Relaxed structures: BaRh2Sb

In BaRh2Sb, one Sb atom in 8 was replaced by Si, Ge or Pb. All runs used one cell of 32 atoms, in which the atoms and the lattice relaxed.

BaRh2Sb (R-3m), relaxed in PBEsol:
{"group": "R-3m", "cell": {"a": 4.475, "c": 16.563}, "sites": [["Ba", "3a", 0, 0, 0], ["Rh", "6c", 0, 0, 0.1952], ["Sb", "3b", 0, 0, 0.5]]}

BaRh2Sb (R-3m), relaxed in r2SCAN+rVV10:
{"group": "R-3m", "cell": {"a": 4.494, "c": 16.666}, "sites": [["Ba", "3a", 0, 0, 0], ["Rh", "6c", 0, 0, 0.1949], ["Sb", "3b", 0, 0, 0.5]]}

BaRh2Sb (R-3m), relaxed in HSE06:
{"group": "R-3m", "cell": {"a": 4.499, "c": 16.701}, "sites": [["Ba", "3a", 0, 0, 0], ["Rh", "6c", 0, 0, 0.1942], ["Sb", "3b", 0, 0, 0.5]]}

BaRh2Sb (R-3m), relaxed in HSEsol:
{"group": "R-3m", "cell": {"a": 4.457, "c": 16.482}, "sites": [["Ba", "3a", 0, 0, 0], ["Rh", "6c", 0, 0, 0.1947], ["Sb", "3b", 0, 0, 0.5]]}

Si substituting for Sb in BaRh2Sb (R-3m), 1 in 8, relaxed in r2SCAN:
{"group": "R-3m", "cell": {"a": 8.952, "c": 33.728}, "sites": [["Ba", "6c", 0, 0, 0.2501], ["Ba", "18h", 0.0031, 0.5016, 0.7491], ["Rh", "6c", 0, 0, 0.1525], ["Rh", "6c", 0, 0, 0.3457], ["Rh", "18h", 0.0001, 0.5, 0.1525], ["Rh", "18h", 0.0141, 0.507, 0.6527], ["Sb", "3b", 0, 0, 0.5], ["Sb", "9d", 0, 0.5, 0.5], ["Sb", "9e", 0, 0.5, 0], ["Si", "3a", 0, 0, 0]]}

Si substituting for Sb in BaRh2Sb (R-3m), 1 in 8, relaxed in PBEsol:
{"group": "R-3m", "cell": {"a": 8.871, "c": 33.219}, "sites": [["Ba", "6c", 0, 0, 0.25], ["Ba", "18h", 0.0031, 0.5016, 0.7492], ["Rh", "6c", 0, 0, 0.1518], ["Rh", "6c", 0, 0, 0.3462], ["Rh", "18h", 0.0002, 0.5001, 0.1517], ["Rh", "18h", 0.0138, 0.5069, 0.6519], ["Sb", "3b", 0, 0, 0.5], ["Sb", "9d", 0, 0.5, 0.5], ["Sb", "9e", 0, 0.5, 0], ["Si", "3a", 0, 0, 0]]}

Si substituting for Sb in BaRh2Sb (R-3m), 1 in 8, relaxed in r2SCAN+rVV10:
{"group": "R-3m", "cell": {"a": 8.913, "c": 33.411}, "sites": [["Ba", "6c", 0, 0, 0.2499], ["Ba", "18h", 0.0029, 0.5014, 0.2492], ["Rh", "6c", 0, 0, 0.1539], ["Rh", "6c", 0, 0, 0.3479], ["Rh", "18h", 0.0001, 0.5001, 0.652], ["Rh", "18h", 0.014, 0.507, 0.1522], ["Sb", "3a", 0, 0, 0], ["Sb", "9d", 0, 0.5, 0.5], ["Sb", "9e", 0, 0.5, 0], ["Si", "3b", 0, 0, 0.5]]}

Si substituting for Sb in BaRh2Sb (R-3m), 1 in 8, relaxed in HSE06:
{"group": "R-3m", "cell": {"a": 8.923, "c": 33.487}, "sites": [["Ba", "6c", 0, 0, 0.2501], ["Ba", "18h", 0.0037, 0.5018, 0.7488], ["Rh", "6c", 0, 0, 0.1523], ["Rh", "6c", 0, 0, 0.3456], ["Rh", "18h", 0.0001, 0.5, 0.8474], ["Rh", "18h", 0.0131, 0.5065, 0.6524], ["Sb", "3b", 0, 0, 0.5], ["Sb", "9d", 0, 0.5, 0.5], ["Sb", "9e", 0, 0.5, 0], ["Si", "3a", 0, 0, 0]]}

Ge substituting for Sb in BaRh2Sb (R-3m), 1 in 8, relaxed in r2SCAN:
{"group": "R-3m", "cell": {"a": 8.98, "c": 33.651}, "sites": [["Ba", "6c", 0, 0, 0.2503], ["Ba", "18h", 0.0025, 0.5013, 0.7492], ["Ge", "3a", 0, 0, 0], ["Rh", "6c", 0, 0, 0.1527], ["Rh", "6c", 0, 0, 0.3461], ["Rh", "18h", 0, 0.5, 0.1528], ["Rh", "18h", 0.009, 0.5045, 0.6531], ["Sb", "3b", 0, 0, 0.5], ["Sb", "9d", 0, 0.5, 0.5], ["Sb", "9e", 0, 0.5, 0]]}

Ge substituting for Sb in BaRh2Sb (R-3m), 1 in 8, relaxed in PBEsol:
{"group": "R-3m", "cell": {"a": 8.901, "c": 33.141}, "sites": [["Ba", "6c", 0, 0, 0.2498], ["Ba", "18h", 0.0025, 0.5012, 0.2493], ["Ge", "3b", 0, 0, 0.5], ["Rh", "6c", 0, 0, 0.1534], ["Rh", "6c", 0, 0, 0.348], ["Rh", "18h", 0.0001, 0.5, 0.6521], ["Rh", "18h", 0.0089, 0.5044, 0.1524], ["Sb", "3a", 0, 0, 0], ["Sb", "9d", 0, 0.5, 0.5], ["Sb", "9e", 0, 0.5, 0]]}

Ge substituting for Sb in BaRh2Sb (R-3m), 1 in 8, relaxed in r2SCAN+rVV10:
{"group": "R-3m", "cell": {"a": 8.942, "c": 33.33}, "sites": [["Ba", "6c", 0, 0, 0.2497], ["Ba", "18h", 0.0024, 0.5012, 0.2492], ["Ge", "3b", 0, 0, 0.5], ["Rh", "6c", 0, 0, 0.1535], ["Rh", "6c", 0, 0, 0.3478], ["Rh", "18h", 0.0001, 0.5, 0.6523], ["Rh", "18h", 0.009, 0.5045, 0.1527], ["Sb", "3a", 0, 0, 0], ["Sb", "9d", 0, 0.5, 0.5], ["Sb", "9e", 0, 0.5, 0]]}

Ge substituting for Sb in BaRh2Sb (R-3m), 1 in 8, relaxed in HSE06:
{"group": "R-3m", "cell": {"a": 8.949, "c": 33.424}, "sites": [["Ba", "6c", 0, 0, 0.2504], ["Ba", "18h", 0.0027, 0.5014, 0.7489], ["Ge", "3a", 0, 0, 0], ["Rh", "6c", 0, 0, 0.1525], ["Rh", "6c", 0, 0, 0.3462], ["Rh", "18h", 0.0001, 0.5, 0.8472], ["Rh", "18h", 0.0082, 0.5041, 0.6528], ["Sb", "3b", 0, 0, 0.5], ["Sb", "9d", 0, 0.5, 0.5], ["Sb", "9e", 0, 0.5, 0]]}

Pb substituting for Sb in BaRh2Sb (R-3m), 1 in 8, relaxed in r2SCAN:
{"group": "R-3m", "cell": {"a": 9.066, "c": 33.569}, "sites": [["Ba", "6c", 0, 0, 0.2495], ["Ba", "18h", 0.0019, 0.501, 0.7502], ["Pb", "3b", 0, 0, 0.5], ["Rh", "6c", 0, 0, 0.1522], ["Rh", "6c", 0, 0, 0.3466], ["Rh", "18h", 0.0001, 0.5, 0.3465], ["Rh", "18h", 0.0054, 0.5027, 0.8464], ["Sb", "3a", 0, 0, 0], ["Sb", "9d", 0, 0.5, 0.5], ["Sb", "9e", 0, 0.5, 0]]}

Pb substituting for Sb in BaRh2Sb (R-3m), 1 in 8, relaxed in PBEsol:
{"group": "R-3m", "cell": {"a": 8.992, "c": 33.033}, "sites": [["Ba", "6c", 0, 0, 0.2495], ["Ba", "18h", 0.0019, 0.501, 0.7501], ["Pb", "3b", 0, 0, 0.5], ["Rh", "6c", 0, 0, 0.1515], ["Rh", "6c", 0, 0, 0.3473], ["Rh", "18h", 0.0002, 0.5001, 0.3471], ["Rh", "18h", 0.0055, 0.5028, 0.8469], ["Sb", "3a", 0, 0, 0], ["Sb", "9d", 0, 0.5, 0.5], ["Sb", "9e", 0, 0.5, 0]]}

Pb substituting for Sb in BaRh2Sb (R-3m), 1 in 8, relaxed in r2SCAN+rVV10:
{"group": "R-3m", "cell": {"a": 9.029, "c": 33.234}, "sites": [["Ba", "6c", 0, 0, 0.2504], ["Ba", "18h", 0.0017, 0.5009, 0.2502], ["Pb", "3a", 0, 0, 0], ["Rh", "6c", 0, 0, 0.1529], ["Rh", "6c", 0, 0, 0.3482], ["Rh", "18h", 0.0001, 0.5001, 0.8469], ["Rh", "18h", 0.0053, 0.5026, 0.3468], ["Sb", "3b", 0, 0, 0.5], ["Sb", "9d", 0, 0.5, 0.5], ["Sb", "9e", 0, 0.5, 0]]}

Pb substituting for Sb in BaRh2Sb (R-3m), 1 in 8, relaxed in HSE06:
{"group": "R-3m", "cell": {"a": 9.032, "c": 33.359}, "sites": [["Ba", "6c", 0, 0, 0.2493], ["Ba", "18h", 0.0021, 0.5011, 0.7503], ["Pb", "3b", 0, 0, 0.5], ["Rh", "6c", 0, 0, 0.1517], ["Rh", "6c", 0, 0, 0.3468], ["Rh", "18h", 0.0002, 0.5001, 0.3467], ["Rh", "18h", 0.0057, 0.5029, 0.8466], ["Sb", "3a", 0, 0, 0], ["Sb", "9d", 0, 0.5, 0.5], ["Sb", "9e", 0, 0.5, 0]]}

Pb substituting for Sb in BaRh2Sb (R-3m), 1 in 8, relaxed in HSEsol:
{"group": "R-3m", "cell": {"a": 8.95, "c": 32.916}, "sites": [["Ba", "6c", 0, 0, 0.2493], ["Ba", "18h", 0.002, 0.501, 0.7503], ["Pb", "3b", 0, 0, 0.5], ["Rh", "6c", 0, 0, 0.1515], ["Rh", "6c", 0, 0, 0.347], ["Rh", "18h", 0.0002, 0.5001, 0.3469], ["Rh", "18h", 0.0055, 0.5027, 0.8469], ["Sb", "3a", 0, 0, 0], ["Sb", "9d", 0, 0.5, 0.5], ["Sb", "9e", 0, 0.5, 0]]}
